Relaxed structures: CsKUBr6

In CsKUBr6, every U atom was replaced by Mo, W or Re. Each began in the structure of CsKUBr6, and the atoms and the lattice relaxed within its symmetry.

CsKUBr6 (F-43m), spin-polarized, unstable to distortion according to a learned potential, relaxed in LDA+U (our DFT code):
{"group": "F-43m", "cell": {"a": 10.618}, "sites": [["Br", "24f", 0, 0, 0.2583], ["Cs", "4c", 0.25, 0.25, 0.25], ["K", "4d", 0.25, 0.25, 0.75], ["U", "4a", 0, 0, 0]]}

CsKMoBr6 (F-43m), spin-polarized, relaxed in LDA+U (our DFT code):
{"group": "F-43m", "cell": {"a": 10.158}, "sites": [["Br", "24f", 0, 0, 0.2467], ["Cs", "4c", 0.25, 0.25, 0.25], ["K", "4d", 0.25, 0.25, 0.75], ["Mo", "4a", 0, 0, 0]]}

CsKMoBr6 (F-43m), spin-polarized, relaxed in r2SCAN (VASP):
{"group": "F-43m", "cell": {"a": 10.627}, "sites": [["Br", "24f", 0, 0, 0.2401], ["Cs", "4d", 0.25, 0.25, 0.75], ["K", "4c", 0.25, 0.25, 0.25], ["Mo", "4a", 0, 0, 0]]}

CsKWBr6 (F-43m), relaxed in LDA+U (our DFT code):
{"group": "F-43m", "cell": {"a": 10.119}, "sites": [["Br", "24f", 0, 0, 0.2466], ["Cs", "4c", 0.25, 0.25, 0.25], ["K", "4d", 0.25, 0.25, 0.75], ["W", "4a", 0, 0, 0]]}

CsKWBr6 (F-43m), relaxed in r2SCAN (VASP):
{"group": "F-43m", "cell": {"a": 10.58}, "sites": [["Br", "24f", 0, 0, 0.2394], ["Cs", "4c", 0.25, 0.25, 0.25], ["K", "4d", 0.25, 0.25, 0.75], ["W", "4a", 0, 0, 0]]}

CsKReBr6 (F-43m), spin-polarized, not the ground state, relaxed in LDA+U (our DFT code):
{"group": "F-43m", "cell": {"a": 10.19}, "sites": [["Br", "24f", 0, 0, 0.2438], ["Cs", "4c", 0.25, 0.25, 0.25], ["K", "4d", 0.25, 0.25, 0.75], ["Re", "4a", 0, 0, 0]]}

CsKReBr6 (F-43m), spin-polarized, not the ground state, relaxed in r2SCAN (VASP):
{"group": "F-43m", "cell": {"a": 10.658}, "sites": [["Br", "24f", 0, 0, 0.237], ["Cs", "4d", 0.25, 0.25, 0.75], ["K", "4c", 0.25, 0.25, 0.25], ["Re", "4a", 0, 0, 0]]}

CsKMoBr6 (F-43m), held on the lattice of CsKUBr6, spin-polarized, relaxed in PBEsol (our DFT code):
{"group": "F-43m", "cell": {"a": 10.885}, "sites": [["Br", "24f", 0, 0, 0.2329], ["Cs", "4c", 0.25, 0.25, 0.25], ["K", "4d", 0.25, 0.25, 0.75], ["Mo", "4a", 0, 0, 0]]}

CsKMoBr6 (F-43m), held on the lattice of CsKUBr6, spin-polarized, relaxed in LDA+U (our DFT code):
{"group": "F-43m", "cell": {"a": 10.619}, "sites": [["Br", "24f", 0, 0, 0.2372], ["Cs", "4d", 0.25, 0.25, 0.75], ["K", "4c", 0.25, 0.25, 0.25], ["Mo", "4a", 0, 0, 0]]}

CsKMoBr6 (F-43m), held on the lattice of CsKUBr6, spin-polarized, relaxed in r2SCAN (VASP):
{"group": "F-43m", "cell": {"a": 11.061}, "sites": [["Br", "24f", 0, 0, 0.2316], ["Cs", "4c", 0.25, 0.25, 0.25], ["K", "4d", 0.25, 0.25, 0.75], ["Mo", "4a", 0, 0, 0]]}
